Computed properties of Li4Mg (C2/m)

The starting structure is that of Li (Im-3m), with 1/5 of the Li replaced by Mg in one ordered arrangement.

How was it computed?
The geometry is from PBEsol (Quantum ESPRESSO, 40 Ry cutoff) under symmetry constraints. Values from the machine-learned potential SevenNet-0 follow a separate relaxation.

Computing times, on virtual CPUs of a shared server
Method | k-points | One run
PBEsol (Quantum ESPRESSO) | 9×9×14 | 1.9 min on 4 CPUs
r2SCAN (GPAW) | 9×9×14 | not given
SevenNet-0 | n/a | under 1 s on 1 CPU
One run is the wall time to compute the 5-atom cell from scratch, at fixed geometry with those k-points, plus any analysis of its bands, orbitals and charges, which differs between methods.

The density of states is a broadened average over interpolated bands, and can be 20% or more from the value at the Fermi level itself.

What does the calculation predict?
Method | Formation energy (eV/atom) | Volume per atom (Å³) | Bulk modulus (GPa) | Density of states at E_F (states/eV per atom)
PBEsol | −0.023 | 20.21 | n/a | 0.50
SevenNet-0 | −0.020 | 19.97 | 18 | n/a

It has no band gap in PBEsol, and the states at the Fermi level are mainly Li p.

What is known of its stability?
At 0 K, SevenNet-0 finds no imaginary vibration in a supercell of 80 atoms.

Where are the atoms?
The crystal is monoclinic (C2/m). Its primitive cell in JSON:
{"lattice_angstrom": [[6.9914, -2.4696, -0.1979], [6.9914, 2.4696, -0.1979], [-0.4951, 0.0, 2.9405]], "species": ["Li", "Li", "Li", "Li", "Mg"], "fractional": [[0.4008, 0.4008, 0.5163], [0.7984, 0.7984, 0.2397], [0.2016, 0.2016, 0.7603], [0.5992, 0.5992, 0.4837], [0.0, 0.0, 0.0]]}